Relaxed structures: Ru4GeSi3

One point defect at a time was put into Ru4GeSi3: Ge-on-Si antisite; Ru vacancy (next to 2 Ge, 6 Ru and 5 Si); Ge-on-Ru antisite (next to 1 Ge, 6 Ru and 6 Si). The perfect cell has 32 atoms. Its lattice was held, and the atoms relaxed.

A neutral Ge-on-Si antisite in Ru4GeSi3 (R3), 32-atom cell, relaxed in PBEsol (VASP):
32
Lattice="0 -7.6876 -2.7513 -6.6577 -3.8438 2.7513 -6.6577 3.8438 -2.7513" pbc="T T T"
Si -7.727 -5.134 -4.577
Si -5.01 -4.133 -4.571
Ru -5.783 -6.258 -3.753
Ru -5.01 -1.895 -3.759
Ge -9.991 -5.767 -2.807
Ge -3.328 -5.762 -2.798
Ge -6.657 0.011 -2.801
Ru -6.638 -3.872 -2.481
Si -7.732 -8.955 -1.813
Si -5.009 -7.975 -1.825
Si -7.231 -6.127 -1.823
Si -0.575 -6.128 -1.842
Si -11.072 -3.221 -1.817
Si -4.405 -3.2 -1.825
Ge -8.335 -2.2 -1.821
Si -1.685 -2.208 -1.824
Si -10.563 -0.334 -1.819
Si -3.9 -0.346 -1.82
Ru -5.794 -10.101 -1.013
Ru -9.188 -7.224 -0.994
Ru -2.524 -7.246 -1.03
Ru -4.995 -5.746 -0.995
Ru -9.139 -4.362 -0.994
Ru -2.476 -4.323 -1.006
Ru -12.502 -1.465 -0.999
Ru -5.841 -1.453 -1.003
Ru -1.662 0.029 -1.011
Ru -8.326 0.079 -0.985
Ge -6.648 -3.857 -0.055
Ru -6.667 -7.692 0.276
Ru -9.988 -1.915 0.291
Ru -3.332 -1.913 0.268

A neutral Ru vacancy (next to 2 Ge, 6 Ru and 5 Si) in Ru4GeSi3 (R3), 32-atom cell, relaxed in PBEsol (VASP):
31
Lattice="0 -7.6876 -2.7513 -6.6577 -3.8438 2.7513 -6.6577 3.8438 -2.7513" pbc="T T T"
Si -7.701 -5.131 -4.533
Si -5.034 -4.146 -4.548
Ru -5.018 -1.898 -3.77
Ru -5.762 -6.325 -3.725
Ge -6.64 0.009 -2.857
Ge -9.983 -5.786 -2.805
Ge -3.516 -5.765 -2.693
Ru -6.662 -3.837 -2.463
Si -11.046 -3.147 -1.976
Si -5.016 -7.844 -1.766
Si -7.115 -6.151 -1.767
Si -0.628 -6.111 -1.83
Si -4.407 -3.204 -1.826
Si -8.354 -2.208 -1.842
Si -3.895 -0.359 -1.816
Ru -5.794 -10.1 -1.02
Ru -2.6 -7.262 -1.006
Ru -9.155 -7.208 -1.01
Ru -9.155 -4.315 -1.003
Ru -2.481 -4.309 -1.004
Ru -12.473 -1.45 -1.009
Ru -5.838 -1.465 -0.995
Ru -8.314 0.02 -1.016
Ru -1.653 0.017 -0.986
Ge -6.613 -3.894 -0.068
Ru -6.615 -7.69 0.178
Ru -9.982 -1.917 0.335
Ru -3.34 -1.916 0.281
Si -8.3 -6.051 0.924
Si -3.9 -4.199 0.916
Si -7.742 -1.31 0.932

A neutral Ge-on-Ru antisite (next to 1 Ge, 6 Ru and 6 Si) in Ru4GeSi3 (R3), 32-atom cell, relaxed in PBEsol (VASP):
{"group": "R3", "cell": {"a": 13.315, "c": 8.254}, "sites": [["Ge", "3a", 0, 0, 0.3197], ["Ge", "3a", 0, 0, 0.6537], ["Ge", "9b", 0.0024, 0.4981, 0.6649], ["Ru", "9b", 0.0031, 0.1277, 0.8788], ["Ru", "9b", 0.005, 0.498, 0.366], ["Ru", "9b", 0.0091, 0.632, 0.8797], ["Ru", "9b", 0.0369, 0.1957, 0.2214], ["Ru", "9b", 0.1762, 0.4611, 0.2182], ["Si", "9b", 0.0558, 0.3536, 0.4469], ["Si", "9b", 0.0566, 0.8548, 0.4624], ["Si", "9b", 0.1415, 0.6968, 0.4437], ["Si", "9b", 0.148, 0.1236, 0.0935]]}
